Orthorhombic K2PtSeS from first principles

K2PtSeS was modelled from K2PtS2 (Immm) by making a 1 + 1 superlattice of S and Se (001) planes.

The geometry is from LDA (VASP, 450 eV cutoff) under symmetry constraints. Single-point runs followed with G0W0@PBEsol (VASP) and r2SCAN (VASP). Values from the machine-learned potential PET-MAD-S 1.6 follow a separate relaxation.

Computing times, on virtual CPUs of a shared server
Method | k-points | One run
LDA (VASP) | 7×4×3 | not given
r2SCAN (VASP) | 7×4×3 | not given
HSE06@PBE (GPAW) | 4×2×2 | 4.4 min on 2 CPUs
G0W0@PBEsol (VASP) | 3×2×1 | not given
PET-MAD-S 1.6 | n/a | under 1 s on 1 CPU
One run is the wall time to compute the 10-atom cell from scratch, at fixed geometry with those k-points, plus any analysis of its bands, orbitals and charges, which differs between methods.

The G0W0@PBEsol k-mesh misses a band edge, which was reached by a step of 0.13 eV along the LDA bands. Spin-orbit coupling is left out of the properties listed below, though the crystal holds Pt. The formation energy's elemental references include the S8 molecule. In LDA, the conduction edge lies off the points of symmetry and was only roughly located, which at times puts the electron mass 10% or more off.

Property | Method and value
Band gap (eV) | LDA gives 0.88, G0W0@PBEsol gives 2.32, r2SCAN gives 1.27
Formation energy (eV/atom) | LDA gives −0.994, PET-MAD-S 1.6 gives −1.112
Volume per atom (Å³) | LDA gives 23.91, PET-MAD-S 1.6 gives 25.67
Bulk modulus (GPa) | PET-MAD-S 1.6 gives 34
Harmonic-mean electron mass (m_e) | LDA gives 0.545
Harmonic-mean hole mass (m_e) | LDA gives 1.24

In LDA the gap is indirect; the valence edge is mainly Pt d and Se p; the conduction edge is mainly Pt d and S p. Local-orbital PBE in the program CP2K disagrees on the harmonic-mean hole mass, giving 1.59 m_e.

At 0 K, PET-MAD-S 1.6 finds no imaginary vibration in a supercell of 80 atoms.

Orthorhombic, Pmmm (No. 47), with a = 3.651 Å, b = 7.012 Å, c = 9.339 Å
Se 2o (1/2, 0.231, 0)
S 2n (0, 0.286, 1/2)
K 2r (0, 1/2, 0.204), 2s (1/2, 0, 0.309)
Pt 1a (0, 0, 0), 1h (1/2, 1/2, 1/2)